Crystal record: Al4TiGeO10 (Amm2)

The starting structure is that of Al2TiO5 (Cmcm), with 1/2 of the Ti replaced by Ge in one ordered arrangement.

Method
Our DFT code relaxed the cell in r2SCAN, with our DFT code's soft PAW datasets, plane waves to 500 eV, Gaussian smearing of 0.02 eV. A copy was also relaxed with PBEsol (our DFT code) and the machine-learned potential MACE-MPA-0+D3(BJ).

Computing times, on virtual CPUs of a shared Intel Xeon server
Method | k-points | One run
r2SCAN (our DFT code) | 3×8×8 | 2.3 min on 1 CPU
r2SCAN (VASP) | 3×8×8 | not given
PBEsol (our DFT code) | 3×8×8 | 1.9 min on 1 CPU
TASK (GPAW) | 3×8×8 | not given
r2SCAN+rVV10 (our DFT code) | 3×8×8 | 72 s on 1 CPU
DD-RSH-CAM (our DFT code) | 2×4×4 | 3.2 min on 1 CPU
HSE06 (VASP) | 2×4×4 | not given
MACE-MPA-0+D3(BJ) | n/a | under 1 s on 1 CPU
PBEsol+DMFT (w2dynamics) | 10×10×4 | not given
One run is the wall time to compute the 16-atom cell from scratch, at fixed geometry with those k-points, plus any analysis of its bands, orbitals and charges, which differs between methods. One run of DD-RSH-CAM (our DFT code) leaves out the run for its permittivity. DMFT's k-points and times are for primitive cells, which can have fewer atoms, and one run covers its bands and all the iterations of its loop.

Structure
The crystal is orthorhombic (Amm2). Its primitive cell in extended XYZ format, in Å:
16
Lattice="9.5607 0 0 0 1.7905 4.6727 0 -1.7905 4.6727" pbc="T T T"
O 6.407 0 7.603
O 7.788 0 1.78
O 1.773 0 1.78
O 3.154 0 7.603
O 6.058 0 5.124
O 8.273 0 4.25
O 4.78 0 2.359
O 0 0 6.861
O 3.502 0 5.124
O 1.288 0 4.25
Al 7.693 0 5.976
Al 6.574 0 3.379
Al 1.868 0 5.976
Al 2.987 0 3.379
Ti 0 0 2.944
Ge 4.78 0 6.374

Ti has 6 O at 1.83 to 2.12 Å; Al has 6 O at 1.82 to 2.07 Å; Ge has 6 O at 1.79 to 2.04 Å.

Properties
Property | Method and value
Formation energy (eV/atom) | r2SCAN gives −2.998, PBEsol gives −2.819, MACE-MPA-0+D3(BJ) gives −2.966
Bulk modulus (GPa) | PBEsol gives 199, MACE-MPA-0+D3(BJ) gives 196
Shear modulus (GPa) | PBEsol gives 99, MACE-MPA-0+D3(BJ) gives 100

Stability
At 0 K, PBEsol finds no imaginary vibration at the zone centre.